Trigonal ZrHf2Nb2N5 from first principles

ZrHf2Nb2N5 was modelled from ZrTi2Nb2N5 (R3m; itself made from TiN by substitution) by replacing Ti by Hf.

Method
PBE: plane-wave DFT (VASP), gave the structure
PET-OMAD-S: machine-learned potential, relaxed for itself

Computing times, on virtual CPUs of a shared server
Method | k-points | One run
PBE (VASP) | 11×11×11 | 4.9 min on 4 CPUs
r2SCAN+rVV10 (VASP) | 11×11×11 | 4.4 min on 12 CPUs
PET-OMAD-S | n/a | under 1 s on 1 CPU
One run is the wall time to compute the 10-atom cell from scratch, at fixed geometry with those k-points, plus any analysis of its bands, orbitals and charges, which differs between methods.

A machine-learned potential finds that this structure, once disturbed, distorts and gains at least 15 meV per atom. The density of states is a broadened average over interpolated bands, and can be 20% or more from the value at the Fermi level itself.

Structure
The crystal is trigonal (R3m). Its primitive cell in extended XYZ format, in Å:
10
Lattice="0 2.7542 1.5902 0 -2.7542 1.5902 13.0051 0.9181 -1.5902" pbc="T T T"
N 11.696 0 0
N 9.135 0.918 1.59
N 6.549 1.836 0
N 3.929 0 0
N 1.196 0.918 1.59
Hf 7.877 0 0
Hf 5.21 0.918 1.59
Zr 2.542 -0.918 1.59
Nb 12.977 0.918 1.59
Nb 10.417 1.836 0

Properties
Property | Method and value
Formation energy (eV/atom) | PBE gives −1.455, PET-OMAD-S gives −1.638
Volume per atom (Å³) | PBE gives 11.39, PET-OMAD-S gives 11.08
Bulk modulus (GPa) | PET-OMAD-S gives 263
Density of states at E_F (states/eV per atom) | PBE gives 0.37

It has no band gap in PBE, and the states at the Fermi level are mainly Nb d and Hf d.

Stability
At 0 K, PET-OMAD-S finds it unstable, with imaginary vibration in a supercell of 40 atoms (down to 237i cm⁻¹).